Tetragonal Sc2NbGaC from first principles

Sc2NbGaC was modelled from Sc2TiGaC (P4/mmm) by replacing Ti by Nb.

Method
r2SCAN: meta-GGA DFT (our DFT code), gave the structure
HSE06: hybrid DFT (our DFT code), relaxed for itself
PBEsol: plane-wave DFT (our DFT code), relaxed for itself

Computing times, on virtual CPUs of a shared AMD EPYC server
Method | k-points | One run
r2SCAN (our DFT code) | 9×9×9 | 35 s on 1 CPU
r2SCAN (VASP) | 9×9×9 | not given
PBEsol (our DFT code) | 9×9×9 | 16 s on 1 CPU
SCAN (GPAW) | 9×9×9 | not given
HSE06 (our DFT code) | 7×7×7 | 56 s on 2 CPUs
HISS (our DFT code) | 7×7×7 | 51 s on 2 CPUs
RPA@r2SCAN (VASP) | n/a | not given
PBEsol+DMFT (w2dynamics) | 12×12×12 | not given
One run is the wall time to compute the 5-atom cell from scratch, at fixed geometry with those k-points, plus any analysis of its bands, orbitals and charges, which differs between methods. The RPA's time for a cell covers about twenty starts of its program, on the primitive cell and several k-meshes, which count as one run. DMFT's k-points and times are for primitive cells, which can have fewer atoms, and one run covers its bands and all the iterations of its loop.

A machine-learned potential finds that this structure, once disturbed, distorts and gains at least 17 meV per atom. The formation energy's elemental references include diamond-cubic C. HSE06 tends to make a metal's bands too wide and its moments too large, so a GGA is often nearer to measurement. The density of states is a broadened average over interpolated bands, and can be 20% or more from the value at the Fermi level itself.

Structure
The crystal is tetragonal (P4/mmm). Its primitive cell in POSCAR format:
Sc2NbGaC
1.0
4.4217 0 0
0 4.4217 0
0 0 4.3043
C Sc Nb Ga
1 2 1 1
Direct
0 0 0.5
0 0.5 0.5
0.5 0 0.5
0 0 0
0.5 0.5 0

Stability
At 0 K, r2SCAN finds no imaginary vibration at the zone centre, though the machine-learned potential PET-OMat-S finds it unstable, with imaginary vibration in a supercell of 40 atoms (down to 70i cm⁻¹). The RPA's numerical error is about 5 meV per atom in a crystal with a clear gap and 15 in one without, or at times three times that, so it doesn't resolve smaller differences. In RPA@r2SCAN (VASP), at the r2SCAN geometry, this crystal's formation energy from the elements is −0.556 eV/atom.

Properties
Property | Method and value
Formation energy (eV/atom) | r2SCAN gives −0.621, HSE06 gives −0.610, PBEsol gives −0.550
Volume per atom (Å³) | r2SCAN gives 16.83, HSE06 gives 16.71, PBEsol gives 16.43
Bulk modulus (GPa) | HSE06 gives 137, PBEsol gives 135
Density of states at E_F (states/eV per atom) | r2SCAN gives 0.56, HSE06 gives 0.43, PBEsol gives 0.58
Shear modulus (GPa) | HSE06 gives 100, PBEsol gives 92
Debye temperature from elasticity (K) | HSE06 gives 562, PBEsol gives 538

It has no band gap in r2SCAN, and the states at the Fermi level are mainly Nb d and Sc d. It has none in HSE06 or HISS either. Dynamical mean-field theory (PBEsol+DMFT in w2dynamics; U = 3 eV and J = 0.48 eV on Nb d) describes the paramagnet at 600 K. Such results depend on U and J. The paramagnet is a Fermi liquid. It has a mass enhancement of 1.2 and no large unscreened d moment.